Computed properties of Ti2Co4GeAl (P4/mmm)

This crystal was modelled from Ti2Co4GaAl (P4/mmm) by rearranging the Ti and Ga atoms into a pattern of space group P4/mmm, then replacing Ga by Ge.

How was it computed?
Structure relaxed by r2SCAN in the program VASP. Relaxed separately: PBEsol (VASP).

Computing times, on virtual CPUs of a shared AMD EPYC server
Method | k-points | One run
r2SCAN (VASP) | 9×9×6 | not given
PBEsol (VASP) | 9×9×6 | not given
SCAN (VASP) | 9×9×6 | not given
OFR2 (VASP) | 9×9×6 | not given
PBEsol+DMFT (w2dynamics) | 10×10×8 | 19 min on 8 CPUs
One run is the wall time to compute the 8-atom cell from scratch, at fixed geometry with those k-points, plus any analysis of its bands, orbitals and charges, which differs between methods. DMFT's k-points and times are for primitive cells, which can have fewer atoms, and one run covers its bands and all the iterations of its loop.

r2SCAN tends to overstate a metal's moments. Optical values are for the mean permittivity over polarisations, from direct transitions, broadened by 0.1 eV or more, and lack excitons, local fields and phonons. They have a k-mesh of their own (14×14×10), which can leave them a few per cent off. Free electrons have Gaussian fillings of 0.2 eV here, and an assumed damping of 0.1 eV. In tests on known metals, the reflectance of orange or red light was typically 5 points off, but up to 30 in coloured ones such as copper and gold. Bulk Ti2Co4GeAl was computed with parallel spins. At its relaxed geometry under PBEsol, one antiparallel start ends about 30 meV per magnetic atom higher, and no other order was tried. That test may not hold for r2SCAN, which finds much larger moments.

What does the calculation predict?
Property | Method and value
Formation energy (eV/atom) | r2SCAN gives −0.462, PBEsol gives −0.504
Spin moment per atom (μB) | r2SCAN gives 0.38, PBEsol gives 0.25
Volume per atom (Å³) | r2SCAN gives 12.36, PBEsol gives 12.00
Reflectance at 589 nm (%) | r2SCAN gives 52.5, PBEsol gives 55.3

It has no band gap in r2SCAN, and the states at the Fermi level are mainly Co d and Ti d. Dynamical mean-field theory (PBEsol+DMFT in w2dynamics; U = 7.3 eV and J = 0.88 eV on Co d; U = 3.7 eV and J = 0.57 eV on Ti d) describes the paramagnet at 600 K. Such results depend on U and J. The paramagnet is a Fermi liquid. It has a mass enhancement of 1.6 and no large unscreened d moment.

What is known of its stability?
At 0 K, the machine-learned potential MACE-MPA-0 finds no imaginary vibration in a supercell of 64 atoms.

Where are the atoms?
The crystal is tetragonal (P4/mmm). Its primitive cell in JSON:
{"lattice_angstrom": [[4.0667, 0.0, 0.0], [0.0, 4.0667, 0.0], [0.0, 0.0, 5.9789]], "species": ["Al", "Ti", "Ti", "Ge", "Co", "Co", "Co", "Co"], "fractional": [[0.5, 0.5, 0.0], [0.0, 0.0, 0.0], [0.0, 0.0, 0.5], [0.5, 0.5, 0.5], [0.0, 0.5, 0.2507], [0.0, 0.5, 0.7493], [0.5, 0.0, 0.2507], [0.5, 0.0, 0.7493]]}